Computed properties of BeInAlSe4 (I-4)

The starting structure is a calculated one from the Alexandria database (agm005056341).

Structure relaxed by PBEsol in our DFT code. Also run on that structure: the hybrid HSE06 (our DFT code). Relaxed separately: the machine-learned potential MACE-MPA-0 and r2SCAN (our DFT code).

Computing times, on virtual CPUs of a shared AMD EPYC server
Method | k-points | One run
PBEsol (our DFT code) | 7×7×7 | 59 s on 1 CPU
r2SCAN (our DFT code) | 7×7×7 | 44 s on 1 CPU
mTASK (VASP) | 7×7×7 | not given
DD-r2SCANH (VASP) | 4×4×4 | not given
HSE06 (our DFT code) | 4×4×4 | 50 s on 2 CPUs
MACE-MPA-0 | n/a | under 1 s on 1 CPU
One run is the wall time to compute the 7-atom cell from scratch, at fixed geometry with those k-points, plus any analysis of its bands, orbitals and charges, which differs between methods. One run of DD-r2SCANH (VASP) leaves out the run for its permittivity.

The crystal is tetragonal (I-4). Its primitive cell in fractional coordinates:
a, b, c = 6.616, 6.616, 6.616 Å; α, β, γ = 130.14°, 130.14°, 73.18°
Be 0 0 0
Al 0.75 0.25 0.5
Se 0.6638 0.1555 0.0304
Se 0.8445 0.8749 0.5083
Se 0.1251 0.6334 0.9696
Se 0.3666 0.3362 0.4917
In 0.25 0.75 0.5

Be has 4 Se at 2.24 Å; Al has 4 Se at 2.41 Å; In has 4 Se at 2.59 Å.

Property | PBEsol | HSE06 | MACE-MPA-0 | r2SCAN
Band gap (eV) | 1.53 | 2.55 | n/a | 2.08
Formation energy (eV/atom) | −0.701 | n/a | −0.731 | −0.884
Volume per atom (Å³) | 23.61 | n/a | 25.00 | 24.26
Mean static permittivity | 10.1 | n/a | n/a | 9.1
Bulk modulus (GPa) | 45 | n/a | 42 | 47
Harmonic-mean electron mass (m_e) | n/a | n/a | n/a | 0.206
Harmonic-mean hole mass (m_e) | n/a | n/a | n/a | 0.45
Mean electronic permittivity | 7.13 | n/a | n/a | 6.06
Shear modulus (GPa) | 25 | n/a | 23 | 27
Debye temperature from elasticity (K) | 268 | n/a | 257 | 278

In PBEsol the gap is direct; the valence edge is mainly Se p; the conduction edge is mainly In s and Se p.

At 0 K, PBEsol finds no imaginary vibration at the zone centre.